Ge2ZrNbO6 (Pmm2)

This crystal was modelled from Ge2ZrTiO6 (Pmm2; itself made from PbTiO3 by substitution) by replacing Ti by Si, then replacing Si by Nb.

PBEsol: plane-wave DFT, gave the structure
MACE-MPA-0: machine-learned potential, relaxed for itself

Computing times, on virtual CPUs of a shared Intel Xeon (Granite Rapids) server
Method | k-points | One run
PBEsol | 9×5×8 | 4.2 min on 1 CPU
r2SCAN | 9×5×8 | 78 s on 2 CPUs
MACE-MPA-0 | n/a | under 1 s on 1 CPU
One run is the wall time to compute the 10-atom cell from scratch, at fixed geometry with those k-points, plus any analysis of its bands, orbitals and charges, which differs between methods.

A machine-learned potential finds that this structure, once disturbed, distorts and gains at least 109 meV per atom. The density of states is a broadened average over interpolated bands, and can be 20% or more from the value at the Fermi level itself.

data_Ge2ZrNbO6
_symmetry_space_group_name_H-M 'Pmm2'
_symmetry_Int_Tables_number 25
_cell_length_a 3.966
_cell_length_b 7.977
_cell_length_c 4.246
_cell_angle_alpha 90
_cell_angle_beta 90
_cell_angle_gamma 90
loop_
_atom_site_label
_atom_site_fract_x
_atom_site_fract_y
_atom_site_fract_z
O1 0.5 0.2464 0.548
O2 0 0 0.533
O3 0.5 0 0.0097
O4 0 0.5 0.5518
O5 0.5 0.5 0.9672
Nb1 0.5 0 0.4312
Ge1 0 0.2657 0.8071
Zr1 0.5 0.5 0.4166

At 0 K, PBEsol finds it unstable, with imaginary vibration at the zone centre (down to 159i cm⁻¹).

Method | Formation energy (eV/atom) | Volume per atom (Å³) | Density of states at E_F (states/eV per atom) | Highest phonon at Γ (cm⁻¹)
PBEsol | −2.080 | 13.43 | 0.22 | 731
MACE-MPA-0 | −2.181 | 14.36 | n/a | 757

It has no band gap in PBEsol.